Relaxed structures: Ti8C4NO3

The amount of Si in Ti8C4NO3 was varied, by putting it in place of one C atom (site 1 of 2) in cells of 64 and 16 atoms. In each cell the atoms and the lattice relaxed.

Ti8C4NO3 (R-3m), relaxed in r2SCAN+rVV10:
{"group": "R-3m", "cell": {"a": 6.041, "c": 14.987}, "sites": [["C", "3a", 0, 0, 0], ["C", "9e", 0, 0.5, 0], ["N", "3b", 0, 0, 0.5], ["O", "9d", 0, 0.5, 0.5], ["Ti", "6c", 0, 0, 0.2569], ["Ti", "18h", 0.0079, 0.504, 0.2549]]}

Ti8C4NO3 (R-3m), relaxed in HSE06:
{"group": "R-3m", "cell": {"a": 6.021, "c": 14.952}, "sites": [["C", "3a", 0, 0, 0], ["C", "9e", 0, 0.5, 0], ["N", "3b", 0, 0, 0.5], ["O", "9d", 0, 0.5, 0.5], ["Ti", "6c", 0, 0, 0.2576], ["Ti", "18h", 0.0089, 0.5045, 0.2556]]}

Si substituting for C (site 1 of 2) in Ti8C4NO3 (R-3m), 6.25% Si, relaxed in r2SCAN:
{"group": "R-3m", "cell": {"a": 12.194, "c": 15.124}, "sites": [["C", "9e", 0, 0.5, 0], ["C", "18f", 0, 0.252, 0], ["C", "18h", 0.083, 0.166, 0.6666], ["N", "3b", 0, 0, 0.5], ["N", "9d", 0, 0.5, 0.5], ["O", "18g", 0, 0.2494, 0.5], ["O", "18h", 0.0859, 0.1718, 0.1689], ["Si", "3a", 0, 0, 0], ["Ti", "6c", 0, 0, 0.2568], ["Ti", "18h", 0.0007, 0.5004, 0.2575], ["Ti", "18h", 0.0807, 0.1613, 0.412], ["Ti", "18h", 0.0923, 0.1846, 0.9161], ["Ti", "36i", 0.001, 0.2497, 0.7436]]}

Si substituting for C (site 1 of 2) in Ti8C4NO3 (R-3m), 6.25% Si, relaxed in PBEsol:
{"group": "R-3m", "cell": {"a": 12.107, "c": 15.001}, "sites": [["C", "9e", 0, 0.5, 0], ["C", "18f", 0, 0.2515, 0], ["C", "18h", 0.083, 0.166, 0.6666], ["N", "3b", 0, 0, 0.5], ["N", "9d", 0, 0.5, 0.5], ["O", "18g", 0, 0.2495, 0.5], ["O", "18h", 0.0856, 0.1713, 0.1686], ["Si", "3a", 0, 0, 0], ["Ti", "6c", 0, 0, 0.2563], ["Ti", "18h", 0.0008, 0.5004, 0.2571], ["Ti", "18h", 0.0809, 0.1617, 0.4124], ["Ti", "18h", 0.092, 0.184, 0.915], ["Ti", "36i", 0.0012, 0.25, 0.7443]]}

Si substituting for C (site 1 of 2) in Ti8C4NO3 (R-3m), 6.25% Si, relaxed in r2SCAN+rVV10:
{"group": "R-3m", "cell": {"a": 12.169, "c": 15.087}, "sites": [["C", "9e", 0, 0.5, 0], ["C", "18f", 0, 0.2519, 0], ["C", "18h", 0.083, 0.166, 0.6666], ["N", "3b", 0, 0, 0.5], ["N", "9d", 0, 0.5, 0.5], ["O", "18g", 0, 0.2495, 0.5], ["O", "18h", 0.0858, 0.1716, 0.1688], ["Si", "3a", 0, 0, 0], ["Ti", "6c", 0, 0, 0.2566], ["Ti", "18h", 0.0007, 0.5003, 0.2573], ["Ti", "18h", 0.0807, 0.1615, 0.4121], ["Ti", "18h", 0.0921, 0.1842, 0.9159], ["Ti", "36i", 0.0011, 0.2498, 0.7438]]}

Si substituting for C (site 1 of 2) in Ti8C4NO3 (R-3m), 6.25% Si, relaxed in HSE06:
{"group": "R-3m", "cell": {"a": 12.133, "c": 15.046}, "sites": [["C", "9e", 0, 0.5, 0], ["C", "18f", 0, 0.252, 0], ["C", "18h", 0.083, 0.166, 0.6665], ["N", "3b", 0, 0, 0.5], ["N", "9d", 0, 0.5, 0.5], ["O", "18g", 0, 0.2494, 0.5], ["O", "18h", 0.0862, 0.1723, 0.1689], ["Si", "3a", 0, 0, 0], ["Ti", "6c", 0, 0, 0.2571], ["Ti", "18h", 0.0006, 0.5003, 0.2579], ["Ti", "18h", 0.0803, 0.1606, 0.4117], ["Ti", "18h", 0.0926, 0.1852, 0.9165], ["Ti", "36i", 0.001, 0.2496, 0.7431]]}

Si substituting for C (site 1 of 2) in Ti8C4NO3 (R-3m), 25% Si, relaxed in r2SCAN:
{"group": "R-3m", "cell": {"a": 6.233, "c": 15.316}, "sites": [["C", "9e", 0, 0.5, 0], ["N", "3b", 0, 0, 0.5], ["O", "9d", 0, 0.5, 0.5], ["Si", "3a", 0, 0, 0], ["Ti", "6c", 0, 0, 0.258], ["Ti", "18h", 0.0298, 0.5149, 0.2503]]}

Si substituting for C (site 1 of 2) in Ti8C4NO3 (R-3m), 25% Si, relaxed in PBEsol:
{"group": "R-3m", "cell": {"a": 6.188, "c": 15.183}, "sites": [["C", "9e", 0, 0.5, 0], ["N", "3b", 0, 0, 0.5], ["O", "9d", 0, 0.5, 0.5], ["Si", "3a", 0, 0, 0], ["Ti", "6c", 0, 0, 0.258], ["Ti", "18h", 0.0296, 0.5148, 0.249]]}

Si substituting for C (site 1 of 2) in Ti8C4NO3 (R-3m), 25% Si, relaxed in r2SCAN+rVV10:
{"group": "R-3m", "cell": {"a": 6.22, "c": 15.28}, "sites": [["C", "9e", 0, 0.5, 0], ["N", "3b", 0, 0, 0.5], ["O", "9d", 0, 0.5, 0.5], ["Si", "3a", 0, 0, 0], ["Ti", "6c", 0, 0, 0.2579], ["Ti", "18h", 0.0295, 0.5147, 0.2501]]}

Si substituting for C (site 1 of 2) in Ti8C4NO3 (R-3m), 25% Si, relaxed in HSE06:
{"group": "R-3m", "cell": {"a": 6.203, "c": 15.237}, "sites": [["C", "9e", 0, 0.5, 0], ["N", "3b", 0, 0, 0.5], ["O", "9d", 0, 0.5, 0.5], ["Si", "3a", 0, 0, 0], ["Ti", "6c", 0, 0, 0.2583], ["Ti", "18h", 0.0311, 0.5155, 0.2506]]}
